TlSnCrF7 (Cmcm)

The starting structure is that of TlMnZrF7 (Cmcm), with Mn replaced by Cr, and Zr replaced by Sn.

Method
VASP relaxed the atoms and the lattice in PBE+U, with PBE PAW potentials (F, Cr_pv, Sn_d, Tl_d), a 520 eV cutoff, Gaussian smearing of 0.05 eV, U = 3.7 eV on Cr d and 4×4×3 k-points along the computed cell's own vectors. r2SCAN was run once at that geometry, with no U, from the same starting spins. Its potential for Cr has the 3p shell in the core. The spins are collinear and spin–orbit coupling is left out, so no moment has an orbital part. An atom's moment is the part within a sphere round it, so the atoms' moments needn't add up to the cell's. In a test, such moments on V to Ni lay typically 0.2 to 0.4 μB from measured ordered moments. In a test, a search of spin orders like the one below ended with antiparallel spins for three in four known antiferromagnets, and with parallel ones for seven in eight ferromagnets.

Computing times, on virtual CPUs of a shared server
Method | k-points | Work | Runs | Total CPU time
PBE+U (VASP) | 4×4×3 | 1 cell of 20 atoms, relaxed | 6 | 3.1 h
r2SCAN (VASP) | 4×4×3 | 1 cell of 20 atoms, fixed geometry | 1 | 70 min
A total includes any relaxation, mostly from another method's geometry, and further runs for band edges, spin states, other properties or references, whose cells and meshes can differ.

The PBE+U formation energy is against the pure elements, each relaxed by the same method but with no U on Cr. It includes the fitted corrections of Wang et al. (2021) that the Materials Project uses: −0.462 eV for each F and −1.999 eV for each Cr. In a test on known compounds, such values lay typically 0.05 eV per atom from measured enthalpies, and over 0.18 in one case of ten. It doesn't show whether the crystal is stable against other compounds.

Results
Property | Method and value
Net spin moment of the 20-atom cell | PBE+U gives 0.00 μB, r2SCAN gives 0.00 μB
Formation energy | PBE+U gives −2.676 eV/atom
Volume | PBE+U gives 15.85 Å³ per atom

In PBE+U the state given has antiparallel spins that cancel, and a gap at the computed k-points. Its spins started with sizes of 4 μB on Cr. The crystal was first relaxed from a start with parallel spins, and one other pattern of signs was then tried at that geometry. That lay 3 meV per atom of Cr below the first state, so it was relaxed in its turn and is the one given. The first had parallel spins, with a net moment of 8.00 μB for this cell. So small a difference leaves the true order open. The relaxation kept the symmetry of the atoms and their starting spins. Any distortions of under 0.02 Å were then averaged out.

Structure
The crystal is orthorhombic (Cmcm). Its 20-atom cell in fractional coordinates:
a, b, c = 6.708, 6.708, 8.236 Å; α, β, γ = 90°, 90°, 121.2°
F 0.4377 0.1645 0.75
F 0.8066 0.1934 0.4948
F 0.4777 0.1477 0.25
F 0.8523 0.5223 0.25
F 0.5223 0.8523 0.75
F 0.1934 0.8066 0.5052
F 0.1934 0.8066 0.9948
F 0.0068 0.9932 0.75
F 0.1645 0.4377 0.25
F 0.8066 0.1934 0.0052
F 0.9932 0.0068 0.25
F 0.1477 0.4777 0.75
F 0.8355 0.5623 0.75
F 0.5623 0.8355 0.25
Cr 0.8169 0.1831 0.75
Cr 0.1831 0.8169 0.25
Sn 0.1826 0.8174 0.75
Sn 0.8174 0.1826 0.25
Tl 0.5 0.5 0.5
Tl 0.5 0.5 0

Spin moments in μB, in the same order of atoms:
PBE+U: 0.01 0.00 0.01 0.01 −0.01 0.00 0.00 0.00 −0.01 0.00 0.00 −0.01 0.01 −0.01 3.76 −3.76 0.01 −0.01 0.00 0.00
r2SCAN: 0.01 0.00 0.01 0.01 −0.01 0.00 0.00 0.01 −0.01 0.00 −0.01 −0.01 0.01 −0.01 3.73 −3.73 0.00 0.00 0.00 0.00